Relaxed structures: CdSe

Biaxial strain was applied to CdSe in the (001) plane. Positive strain is tensile. The atoms and the rest of the lattice relaxed, so that the only stress is the imposed one.

CdSe (F-43m), relaxed in vdW-DF-cx (VASP):
{"group": "F-43m", "cell": {"a": 6.115}, "sites": [["Cd", "4a", 0, 0, 0], ["Se", "4c", 0.25, 0.25, 0.25]]}

CdSe (F-43m), -1.6% biaxial strain in the (001) plane, relaxed in PBEsol (Quantum ESPRESSO):
{"group": "I-4m2", "cell": {"a": 4.237, "c": 6.229}, "sites": [["Cd", "2a", 0, 0, 0], ["Se", "2c", 0, 0.5, 0.25]]}

CdSe (F-43m), -1.6% biaxial strain in the (001) plane, relaxed in vdW-DF-cx (VASP):
{"group": "I-4m2", "cell": {"a": 4.254, "c": 6.259}, "sites": [["Cd", "2a", 0, 0, 0], ["Se", "2c", 0, 0.5, 0.25]]}

CdSe (F-43m), -0.8% biaxial strain in the (001) plane, relaxed in PBEsol (Quantum ESPRESSO):
{"group": "I-4m2", "cell": {"a": 4.272, "c": 6.16}, "sites": [["Cd", "2a", 0, 0, 0], ["Se", "2c", 0, 0.5, 0.25]]}

CdSe (F-43m), -0.8% biaxial strain in the (001) plane, relaxed in vdW-DF-cx (VASP):
{"group": "I-4m2", "cell": {"a": 4.289, "c": 6.188}, "sites": [["Cd", "2a", 0, 0, 0], ["Se", "2c", 0, 0.5, 0.25]]}

CdSe (F-43m), +0.8% biaxial strain in the (001) plane, relaxed in vdW-DF-cx (VASP):
{"group": "I-4m2", "cell": {"a": 4.358, "c": 6.04}, "sites": [["Cd", "2a", 0, 0, 0], ["Se", "2c", 0, 0.5, 0.25]]}

CdSe (F-43m), +1.6% biaxial strain in the (001) plane, relaxed in vdW-DF-cx (VASP):
{"group": "I-4m2", "cell": {"a": 4.393, "c": 5.964}, "sites": [["Cd", "2a", 0, 0, 0], ["Se", "2c", 0, 0.5, 0.25]]}

CdSe (F-43m), +1.6% biaxial strain in the (001) plane, other dimensions held, relaxed in PBEsol (Quantum ESPRESSO):
{"group": "I-4m2", "cell": {"a": 4.375, "c": 6.09}, "sites": [["Cd", "2a", 0, 0, 0], ["Se", "2c", 0, 0.5, 0.25]]}

CdSe (F-43m), +1.6% biaxial strain in the (001) plane, other dimensions held, relaxed in vdW-DF-cx (VASP):
{"group": "I-4m2", "cell": {"a": 4.393, "c": 6.115}, "sites": [["Cd", "2a", 0, 0, 0], ["Se", "2c", 0, 0.5, 0.25]]}
